Crystal record: Ti3Hf3Al2C4 (P-3m1)

Ti3Hf3Al2C4 was derived from Ti3Nb3Al2C4 (P-3m1; itself made from Nb3AlC2 by substitution) by replacing Nb by Hf.

Method
The geometry is from PBEsol (GPAW, 550 eV cutoff) under symmetry constraints. Values from the machine-learned potential PET-OMat-S follow a separate relaxation.

Computing times, on virtual CPUs of a shared server
Method | k-points | One run
PBEsol (GPAW) | 12×12×2 | 99 s on 8 CPUs
rSCAN (VASP) | 12×12×2 | not given
PET-OMat-S | n/a | under 1 s on 1 CPU
One run is the wall time to compute the 12-atom cell from scratch, at fixed geometry with those k-points, plus any analysis of its bands, orbitals and charges, which differs between methods.

The density of states is a broadened average over interpolated bands, and can be 20% or more from the value at the Fermi level itself. The formation energy's elemental references include diamond-cubic C.

Properties
Property | Method and value
Formation energy (eV/atom) | PBEsol gives −0.801, PET-OMat-S gives −0.796
Volume per atom (Å³) | PBEsol gives 13.80, PET-OMat-S gives 14.14
Bulk modulus (GPa) | PET-OMat-S gives 154
Density of states within 0.4 eV of E_F (states/eV per atom) | PBEsol gives 0.29

It has no band gap in PBEsol, and the states at the Fermi level are mainly Ti d and Hf d.

Stability
At 0 K, PET-OMat-S finds no imaginary vibration in a supercell of 48 atoms.

Structure
The crystal is trigonal (P-3m1). Its primitive cell in POSCAR format:
Ti3Hf3Al2C4
1.0
1.5851 -2.7455 0
1.5851 2.7455 0
0 0 19.0205
C Al Ti Hf
4 2 3 3
Direct
0.3333 0.6667 0.4257
0.6667 0.3333 0.9346
0.3333 0.6667 0.0654
0.6667 0.3333 0.5743
0 0 0.746
0 0 0.254
0.6667 0.3333 0.3716
0.3333 0.6667 0.6284
0 0 0
0.3333 0.6667 0.871
0.6667 0.3333 0.129
0 0 0.5